Relaxed structures: MnNiP

In MnNiP, one P atom in 9 (next to 3 Mn and 6 Ni) was replaced by C or Sb. All runs used one cell of 27 atoms, in which the atoms and the lattice relaxed.

C substituting for P (next to 3 Mn and 6 Ni) in MnNiP (P-62m), 1 in 9, spin-polarized, relaxed in LDA (VASP):
{"group": "R3m", "cell": {"a": 9.889, "c": 9.907}, "sites": [["C", "3a", 0, 0, 0.0002], ["Mn", "9b", 0.1992, 0.3983, 0.3343], ["Mn", "9b", 0.1999, 0.3997, 0.6687], ["Mn", "9b", 0.202, 0.404, 0.9965], ["Ni", "9b", 0.0829, 0.1658, 0.8466], ["Ni", "9b", 0.0831, 0.1662, 0.1522], ["Ni", "9b", 0.0853, 0.1707, 0.5015], ["P", "3a", 0, 0, 0.3287], ["P", "3a", 0, 0, 0.6718], ["P", "18c", 0.0005, 0.3327, "1/6"]]}

Sb substituting for P (next to 3 Mn and 6 Ni) in MnNiP (P-62m), 1 in 9, spin-polarized, relaxed in LDA (VASP):
{"group": "R3m", "cell": {"a": 10.012, "c": 10.337}, "sites": [["Mn", "9b", 0.1911, 0.3823, 0.6626], ["Mn", "9b", 0.1975, 0.3951, 0.0024], ["Mn", "9b", 0.202, 0.404, 0.3331], ["Ni", "9b", 0.0844, 0.1688, 0.496], ["Ni", "9b", 0.0882, 0.1763, 0.8247], ["Ni", "9b", 0.0898, 0.1795, 0.1816], ["P", "3a", 0, 0, 0.3342], ["P", "3a", 0, 0, 0.6641], ["P", "18c", 0.001, 0.3357, 0.1661], ["Sb", "3a", 0, 0, 0.004]]}
